Relaxed structures: CoSb2

Biaxial strain was applied to CoSb2 in the (001) plane. Positive strain is tensile. The atoms and the rest of the lattice relaxed, so that the only stress is the imposed one.

CoSb2 (P21/c), relaxed in PBEsol (VASP):
{"group": "P2_1/c", "cell": {"a": 6.438, "b": 6.322, "c": 6.478, "beta": 117.17}, "sites": [["Co", "4e", 0.2703, 0.001, 0.2826], ["Sb", "4e", 0.1462, 0.1414, 0.8705], ["Sb", "4e", 0.3488, 0.6455, 0.1663]]}

CoSb2 (P21/c), +1% biaxial strain in the (001) plane, relaxed in PBEsol (VASP):
{"group": "P2_1/c", "cell": {"a": 6.503, "b": 6.385, "c": 6.472, "beta": 117.8}, "sites": [["Co", "4e", 0.2703, 0.001, 0.2805], ["Sb", "4e", 0.1453, 0.1413, 0.8668], ["Sb", "4e", 0.3494, 0.6455, 0.1662]]}

CoSb2 (P21/c), +2% biaxial strain in the (001) plane, relaxed in PBEsol (VASP):
{"group": "P2_1/c", "cell": {"a": 6.567, "b": 6.448, "c": 6.467, "beta": 118.35}, "sites": [["Co", "4e", 0.2705, 0.0009, 0.2788], ["Sb", "4e", 0.1444, 0.141, 0.8636], ["Sb", "4e", 0.35, 0.6455, 0.1662]]}

CoSb2 (P21/c), +3% biaxial strain in the (001) plane, relaxed in PBEsol (VASP):
{"group": "P2_1/c", "cell": {"a": 6.632, "b": 6.511, "c": 6.463, "beta": 118.86}, "sites": [["Co", "4e", 0.2706, 0.0008, 0.2774], ["Sb", "4e", 0.1436, 0.1407, 0.861], ["Sb", "4e", 0.3506, 0.6455, 0.1663]]}

CoSb2 (P21/c), +3% biaxial strain in the (001) plane, other dimensions held, relaxed in PBEsol (VASP):
{"group": "P2_1/c", "cell": {"a": 6.632, "b": 6.511, "c": 6.519, "beta": 117.86}, "sites": [["Co", "4e", 0.2703, 0.0005, 0.2787], ["Sb", "4e", 0.1441, 0.1404, 0.8644], ["Sb", "4e", 0.3508, 0.6452, 0.1657]]}
